Relaxed structures: H2PbFe2As2O10

In H2PbFe2As2O10, the spins of the Fe atoms were started parallel, alternating in sign from one plane of Fe to the next, or absent. The atoms, the lattice and the sizes of the moments relaxed in each state.

H2PbFe2As2O10 (C2/m), spins ferromagnetic, relaxed in PBE:
{"group": "C2/m", "cell": {"a": 9.278, "b": 6.287, "c": 7.728, "beta": 114.35}, "sites": [["As", "4i", 0.081, 0.5, 0.7839], ["Fe", "4f", 0.25, 0.25, 0.5], ["H", "4i", 0.2201, 0, 0.7411], ["O", "4i", 0.1791, 0, 0.6007], ["O", "4i", 0.1867, 0.5, 0.6387], ["O", "4i", 0.2204, 0.5, 0.0074], ["O", "8j", 0.036, 0.2757, 0.2679], ["Pb", "2a", 0, 0, 0]]}

H2PbFe2As2O10 (C2/m), spins alternating (110) planes, relaxed in PBE:
{"group": "C2/m", "cell": {"a": 9.285, "b": 6.314, "c": 7.693, "beta": 115.21}, "sites": [["As", "4i", 0.0818, 0.5, 0.7862], ["Fe", "4f", 0.25, 0.25, 0.5], ["H", "4i", 0.2231, 0, 0.7368], ["O", "4i", 0.1813, 0, 0.5942], ["O", "4i", 0.1884, 0.5, 0.644], ["O", "4i", 0.2207, 0.5, 0.0145], ["O", "8j", 0.0363, 0.2764, 0.2679], ["Pb", "2a", 0, 0, 0]]}

H2PbFe2As2O10 (C2/m), no spin, relaxed in PBE:
{"group": "C2/m", "cell": {"a": 9.147, "b": 6.057, "c": 7.631, "beta": 115.03}, "sites": [["As", "4i", 0.0773, 0.5, 0.7685], ["Fe", "4f", 0.25, 0.25, 0.5], ["H", "4i", 0.2142, 0, 0.7375], ["O", "4i", 0.1912, 0, 0.5988], ["O", "4i", 0.1954, 0.5, 0.6326], ["O", "4i", 0.2126, 0.5, 0.0007], ["O", "8j", 0.0378, 0.2628, 0.2839], ["Pb", "2a", 0, 0, 0]]}
